Relaxed structures: GeSi11

In GeSi11, one Ge atom in 4 was replaced by As or Sn. All runs used one cell of 48 atoms, in which the atoms and the lattice relaxed.

GeSi11 (R3), relaxed in vdW-DF2 (VASP):
{"group": "R3", "cell": {"a": 6.787, "c": 19.467}, "sites": [["Ge", "3a", 0, 0, 0.9789], ["Si", "3a", 0, 0, 0.187], ["Si", "3a", 0, 0, 0.3117], ["Si", "3a", 0, 0, 0.5219], ["Si", "3a", 0, 0, 0.6463], ["Si", "3a", 0, 0, 0.8522], ["Si", "9b", 0.0003, 0.332, 0.479], ["Si", "9b", 0.0011, 0.3408, 0.0217]]}

As substituting for Ge in GeSi11 (R3), 1 in 4, relaxed in r2SCAN (our DFT code):
{"group": "R3", "cell": {"a": 13.33, "c": 19.008}, "sites": [["As", "3a", 0, 0, 0.9793], ["Ge", "9b", 0, 0.5006, 0.9791], ["Si", "3a", 0, 0, 0.187], ["Si", "3a", 0, 0, 0.312], ["Si", "3a", 0, 0, 0.5215], ["Si", "3a", 0, 0, 0.6464], ["Si", "3a", 0, 0, 0.8511], ["Si", "9b", 0.0002, 0.3334, 0.8125], ["Si", "9b", 0.0005, 0.4991, 0.3118], ["Si", "9b", 0.0005, 0.8322, 0.8131], ["Si", "9b", 0.0008, 0.5004, 0.187], ["Si", "9b", 0.0017, 0.3348, 0.6882], ["Si", "9b", 0.0028, 0.8355, 0.6884], ["Si", "9b", 0.1617, 0.667, 0.6882], ["Si", "9b", 0.1659, 0.3338, 0.979], ["Si", "9b", 0.1662, 0.1658, 0.4791], ["Si", "9b", 0.1664, 0.3339, 0.8545], ["Si", "9b", 0.1666, 0.6668, 0.8126], ["Si", "9b", 0.1668, 0.8332, 0.186], ["Si", "9b", 0.1668, 0.1643, 0.3547]]}

As substituting for Ge in GeSi11 (R3), 1 in 4, relaxed in PBEsol (our DFT code):
{"group": "R3", "cell": {"a": 13.307, "c": 18.956}, "sites": [["As", "3a", 0, 0, 0.9793], ["Ge", "9b", 0.166, 0.8327, 0.3125], ["Si", "3a", 0, 0, 0.1869], ["Si", "3a", 0, 0, 0.312], ["Si", "3a", 0, 0, 0.5216], ["Si", "3a", 0, 0, 0.6465], ["Si", "3a", 0, 0, 0.851], ["Si", "9b", 0.0002, 0.3334, 0.8126], ["Si", "9b", 0.0005, 0.4991, 0.3117], ["Si", "9b", 0.0006, 0.832, 0.8132], ["Si", "9b", 0.0009, 0.5004, 0.1869], ["Si", "9b", 0.0017, 0.3348, 0.6882], ["Si", "9b", 0.003, 0.8356, 0.6885], ["Si", "9b", 0.1617, 0.667, 0.6882], ["Si", "9b", 0.1658, 0.3338, 0.9791], ["Si", "9b", 0.1661, 0.1657, 0.4792], ["Si", "9b", 0.1665, 0.334, 0.8544], ["Si", "9b", 0.1667, 0.6668, 0.8127], ["Si", "9b", 0.1668, 0.8331, 0.1858], ["Si", "9b", 0.1669, 0.1642, 0.3547]]}

As substituting for Ge in GeSi11 (R3), 1 in 4, relaxed in vdW-DF2 (VASP):
{"group": "R3", "cell": {"a": 13.6, "c": 19.406}, "sites": [["As", "3a", 0, 0, 0.9793], ["Ge", "9b", 0.0001, 0.5004, 0.9792], ["Si", "3a", 0, 0, 0.1866], ["Si", "3a", 0, 0, 0.3117], ["Si", "3a", 0, 0, 0.5217], ["Si", "3a", 0, 0, 0.6465], ["Si", "3a", 0, 0, 0.8499], ["Si", "9b", 0.0007, 0.3336, 0.8125], ["Si", "9b", 0.0007, 0.5002, 0.1867], ["Si", "9b", 0.0007, 0.4994, 0.3115], ["Si", "9b", 0.0008, 0.8324, 0.8129], ["Si", "9b", 0.0033, 0.3362, 0.6885], ["Si", "9b", 0.0039, 0.8367, 0.6884], ["Si", "9b", 0.1597, 0.6672, 0.6887], ["Si", "9b", 0.1659, 0.1655, 0.4791], ["Si", "9b", 0.1662, 0.3341, 0.9793], ["Si", "9b", 0.1662, 0.1628, 0.3549], ["Si", "9b", 0.1664, 0.3337, 0.8549], ["Si", "9b", 0.1664, 0.667, 0.8128], ["Si", "9b", 0.1668, 0.3336, 0.1854]]}

Sn substituting for Ge in GeSi11 (R3), 1 in 4, relaxed in r2SCAN (our DFT code):
{"group": "R3", "cell": {"a": 13.357, "c": 19.143}, "sites": [["Ge", "9b", 0.0002, 0.4994, 0.9789], ["Si", "3a", 0, 0, 0.1866], ["Si", "3a", 0, 0, 0.3113], ["Si", "3a", 0, 0, 0.5217], ["Si", "3a", 0, 0, 0.646], ["Si", "3a", 0, 0, 0.8459], ["Si", "9b", 0.0001, 0.8341, 0.4789], ["Si", "9b", 0.0005, 0.8323, 0.8107], ["Si", "9b", 0.0009, 0.5005, 0.5225], ["Si", "9b", 0.001, 0.3335, 0.8126], ["Si", "9b", 0.0014, 0.8353, 0.6871], ["Si", "9b", 0.0025, 0.5015, 0.3114], ["Si", "9b", 0.0031, 0.3356, 0.6884], ["Si", "9b", 0.1549, 0.6673, 0.6907], ["Si", "9b", 0.1643, 0.1635, 0.3547], ["Si", "9b", 0.1653, 0.6674, 0.8138], ["Si", "9b", 0.1667, 0.3335, 0.5202], ["Si", "9b", 0.1667, 0.3339, 0.1866], ["Si", "9b", 0.1679, 0.8319, 0.9801], ["Sn", "3a", 0, 0, 0.9788]]}

Sn substituting for Ge in GeSi11 (R3), 1 in 4, relaxed in PBEsol (our DFT code):
{"group": "R3", "cell": {"a": 13.331, "c": 19.092}, "sites": [["Ge", "9b", 0.0002, 0.4994, 0.9789], ["Si", "3a", 0, 0, 0.1864], ["Si", "3a", 0, 0, 0.3111], ["Si", "3a", 0, 0, 0.5219], ["Si", "3a", 0, 0, 0.6462], ["Si", "3a", 0, 0, 0.8456], ["Si", "9b", 0.0002, 0.8342, 0.4789], ["Si", "9b", 0.0007, 0.8322, 0.8107], ["Si", "9b", 0.0009, 0.5004, 0.5227], ["Si", "9b", 0.001, 0.3335, 0.8126], ["Si", "9b", 0.0015, 0.8353, 0.687], ["Si", "9b", 0.0025, 0.5014, 0.3112], ["Si", "9b", 0.0033, 0.3357, 0.6885], ["Si", "9b", 0.1548, 0.6674, 0.6908], ["Si", "9b", 0.1642, 0.1634, 0.3547], ["Si", "9b", 0.1654, 0.6675, 0.814], ["Si", "9b", 0.1667, 0.3336, 0.52], ["Si", "9b", 0.1667, 0.334, 0.1864], ["Si", "9b", 0.168, 0.832, 0.9803], ["Sn", "3a", 0, 0, 0.9788]]}

Sn substituting for Ge in GeSi11 (R3), 1 in 4, relaxed in vdW-DF2 (VASP):
{"group": "R3", "cell": {"a": 13.621, "c": 19.534}, "sites": [["Ge", "9b", 0.0001, 0.4995, 0.979], ["Si", "3a", 0, 0, 0.1864], ["Si", "3a", 0, 0, 0.3112], ["Si", "3a", 0, 0, 0.5219], ["Si", "3a", 0, 0, 0.6461], ["Si", "3a", 0, 0, 0.8459], ["Si", "9b", 0, 0.8343, 0.4789], ["Si", "9b", 0.0008, 0.8326, 0.8108], ["Si", "9b", 0.0008, 0.5005, 0.5226], ["Si", "9b", 0.0012, 0.3336, 0.8126], ["Si", "9b", 0.0024, 0.5016, 0.3114], ["Si", "9b", 0.0027, 0.8365, 0.6874], ["Si", "9b", 0.0044, 0.3368, 0.6886], ["Si", "9b", 0.1544, 0.6674, 0.6907], ["Si", "9b", 0.1643, 0.1622, 0.3548], ["Si", "9b", 0.165, 0.6674, 0.8136], ["Si", "9b", 0.1667, 0.3339, 0.1859], ["Si", "9b", 0.1667, 0.3335, 0.52], ["Si", "9b", 0.1677, 0.8319, 0.9802], ["Sn", "3a", 0, 0, 0.9789]]}
